Relaxed structures: KZnLaH6

Shear strain was applied to KZnLaH6 between [0001] and [1-100]. The strain is the decrease of the right angle between them, in hundredths of a radian. Only the atoms relaxed in the strained cells.

KZnLaH6 (P3m1), +1.5% shear strain between [0001] and [1-100], relaxed in PBEsol:
{"group": "Cm", "cell": {"a": 8.963, "b": 5.175, "c": 4.189, "beta": 90.86}, "sites": [["H", "2a", 0.1784, 0, 0.7757], ["H", "2a", 0.3382, 0.5, 0.2346], ["H", "4b", 0.0827, 0.2438, 0.2343], ["H", "4b", 0.4093, 0.2303, 0.7758], ["K", "2a", 0.166, 0.5, 0.7297], ["La", "2a", 0.3336, 0, 0.2512], ["Zn", "2a", 0.4997, 0.5, 0.9885]]}

KZnLaH6 (P3m1), +3% shear strain between [0001] and [1-100], relaxed in PBEsol:
{"group": "Cm", "cell": {"a": 8.964, "b": 5.175, "c": 4.19, "beta": 91.72}, "sites": [["H", "2a", 0.1771, 0, 0.7757], ["H", "2a", 0.3393, 0.5, 0.2347], ["H", "4b", 0.0841, 0.2435, 0.2342], ["H", "4b", 0.4084, 0.2299, 0.7759], ["K", "2a", 0.1653, 0.5, 0.7299], ["La", "2a", 0.3338, 0, 0.251], ["Zn", "2a", 0.4994, 0.5, 0.9884]]}

KZnLaH6 (P3m1), +4.5% shear strain between [0001] and [1-100], relaxed in PBEsol:
{"group": "Cm", "cell": {"a": 8.965, "b": 5.175, "c": 4.19, "beta": 92.58}, "sites": [["H", "2a", 0.1758, 0, 0.7757], ["H", "2a", 0.3404, 0.5, 0.2349], ["H", "4b", 0.0857, 0.243, 0.2341], ["H", "4b", 0.4075, 0.2296, 0.7759], ["K", "2a", 0.1645, 0.5, 0.7302], ["La", "2a", 0.3339, 0, 0.2508], ["Zn", "2a", 0.4991, 0.5, 0.9884]]}
